Trigonal NaAgPtBr6 from first principles

This crystal was derived from RbAgPtF6 (P312) by replacing Rb by Na, then replacing F by Br.

Our DFT code relaxed the cell in HSE06, with our DFT code's soft PAW datasets, plane waves to 420 eV, Gaussian smearing of 0.02 eV. A copy was also relaxed with r2SCAN (our DFT code) and the machine-learned potential SevenNet-0.

Computing times, on virtual CPUs of a shared AMD EPYC server
Method | k-points | One run
HSE06 (our DFT code) | 5×5×5 | 60 s on 4 CPUs
r2SCAN (our DFT code) | 5×5×5 | 58 s on 1 CPU
r2SCAN+rVV10 (our DFT code) | 5×5×5 | 35 s on 1 CPU
TASK (VASP) | 5×5×5 | not given
M06-SX (VASP) | 3×3×3 | not given
SevenNet-0 | n/a | under 1 s on 1 CPU
One run is the wall time to compute the 9-atom cell from scratch, at fixed geometry with those k-points, plus any analysis of its bands, orbitals and charges, which differs between methods. Semilocal runs correct the energies, forces and stresses of M06-SX (VASP) for a coarse k-mesh, and a single run's time leaves them out.

A machine-learned potential finds that this structure, once disturbed, distorts and gains at least 52 meV per atom. Spin-orbit coupling is left out of the properties listed below, though the crystal holds Pt. The formation energy's elemental references include the Br2 molecule.

The crystal is trigonal (P312). Its primitive cell in extended XYZ format, in Å:
9
Lattice="7.017 0 0 -3.5085 6.0769 0 0 0 6.475" pbc="T T T"
Br 2.543 0.253 4.67
Br 5.526 2.076 4.67
Br 2.456 3.748 4.67
Br 4.561 3.748 1.805
Br 4.474 0.253 1.805
Br 1.491 2.076 1.805
Na 0 0 0
Ag 0 4.051 3.238
Pt 3.508 2.026 3.238

Na has 6 Br at 3.13 Å; Ag has 6 Br at 2.86 Å; Pt has 6 Br at 2.47 Å.

At 0 K, HSE06 finds a vibration that is very soft or unstable.

Property | Method and value
Band gap (eV) | HSE06 gives 1.96, r2SCAN gives 0.89
Formation energy (eV/atom) | HSE06 gives −0.727, r2SCAN gives −0.795, SevenNet-0 gives −0.687
Volume per atom (Å³) | HSE06 gives 30.68, r2SCAN gives 29.74, SevenNet-0 gives 30.34
Bulk modulus (GPa) | SevenNet-0 gives 17
Harmonic-mean electron mass (m_e) | r2SCAN gives 1.530
Shear modulus (GPa) | SevenNet-0 gives 6

In HSE06 the gap is indirect. TASK in the program VASP disagrees on the harmonic-mean electron mass, giving 2.313 m_e.